Orthorhombic ZnSn2Se3 from first principles

ZnSn2Se3 was built from CaSn2Se3 (Immm) by replacing Ca by Zn.

r2SCAN: meta-GGA DFT (VASP), gave the structure
PBEsol: plane-wave DFT (VASP), relaxed for itself
PET-OMat-S: machine-learned potential, relaxed for itself
SOGGA: plane-wave DFT (VASP), relaxed for itself

Computing times, on virtual CPUs of a shared Intel Xeon server
Method | k-points | One run
r2SCAN (VASP) | 8×8×8 | not given
r2SCAN (GPAW) | 8×8×8 | 5.9 min on 8 CPUs
PBEsol (VASP) | 8×8×8 | not given
SOGGA (VASP) | 8×8×8 | not given
HSE06 (VASP) | 8×8×8 | not given
PET-OMat-S | n/a | under 1 s on 1 CPU
One run is the wall time to compute the 6-atom cell from scratch, at fixed geometry with those k-points, plus any analysis of its bands, orbitals and charges, which differs between methods. HSE06 (VASP) takes its exact exchange from every second k-point along each axis.

A machine-learned potential finds that this structure, once disturbed, distorts and gains at least 46 meV per atom. SOGGA is a GGA for solids, which keeps the gradient expansion to second order. The density of states is a broadened average over interpolated bands, and can be 20% or more from the value at the Fermi level itself.

Formation energy (eV/atom): r2SCAN gives −0.409, PBEsol gives −0.397, PET-OMat-S gives −0.402, SOGGA gives −0.395
Volume per atom (Å³): r2SCAN gives 24.53, PBEsol gives 23.70, PET-OMat-S gives 25.07, SOGGA gives 23.27
Bulk modulus (GPa): PET-OMat-S gives 51
Density of states at E_F (states/eV per atom): r2SCAN gives 0.08, PBEsol gives 0.12, SOGGA gives 0.13

It has no band gap in r2SCAN. It has none in HSE06 either.

At 0 K, PET-OMat-S finds it unstable, with imaginary vibration at the zone centre (down to 91i cm⁻¹).

{"space_group": "Immm (No. 71)", "abc_angstrom": [4.011, 5.94, 12.357], "angles": [90, 90, 90], "sites": [["Zn", "2a", 0, 0, 0], ["Se", "2d", 0, 0.5, 0], ["Se", "4j", 0.5, 0, 0.1426], ["Sn", "4i", 0, 0, 0.3336]]}